Relaxed structures: CoZnO3

A uniaxial stress strained CoZnO3 along [0001]. Positive strain is tensile. Indices refer to the conventional cell of the ordered crystal (R-3). The atoms and the rest of the lattice relaxed, so that the only stress is the imposed one.

CoZnO3 (R-3), -1% uniaxial strain along [0001], spin-polarized, relaxed in PBEsol (Quantum ESPRESSO):
{"group": "R-3", "cell": {"a": 4.898, "c": 13.378}, "sites": [["Co", "6c", 0, 0, 0.1611], ["O", "18f", 0.014, 0.6349, 0.4232], ["Zn", "6c", 0, 0, 0.3687]]}

CoZnO3 (R-3), -0.5% uniaxial strain along [0001], spin-polarized, relaxed in PBEsol (Quantum ESPRESSO):
{"group": "R-3", "cell": {"a": 4.891, "c": 13.445}, "sites": [["Co", "6c", 0, 0, 0.1612], ["O", "18f", 0.0139, 0.3791, 0.4233], ["Zn", "6c", 0, 0, 0.3684]]}

CoZnO3 (R-3), +0.5% uniaxial strain along [0001], spin-polarized, relaxed in PBEsol (Quantum ESPRESSO):
{"group": "R-3", "cell": {"a": 4.878, "c": 13.58}, "sites": [["Co", "6c", 0, 0, 0.1613], ["O", "18f", 0.0137, 0.379, 0.4236], ["Zn", "6c", 0, 0, 0.3678]]}

CoZnO3 (R-3), +1% uniaxial strain along [0001], spin-polarized, relaxed in PBEsol (Quantum ESPRESSO):
{"group": "R-3", "cell": {"a": 4.872, "c": 13.648}, "sites": [["Co", "6c", 0, 0, 0.1614], ["O", "18f", 0.0137, 0.379, 0.4238], ["Zn", "6c", 0, 0, 0.3675]]}

CoZnO3 (R-3), +1% uniaxial strain along [0001], other dimensions held, spin-polarized, relaxed in PBEsol (Quantum ESPRESSO):
{"group": "R-3", "cell": {"a": 4.884, "c": 13.648}, "sites": [["Co", "6c", 0, 0, 0.1614], ["O", "18f", 0.0138, 0.6347, 0.4239], ["Zn", "6c", 0, 0, 0.3678]]}
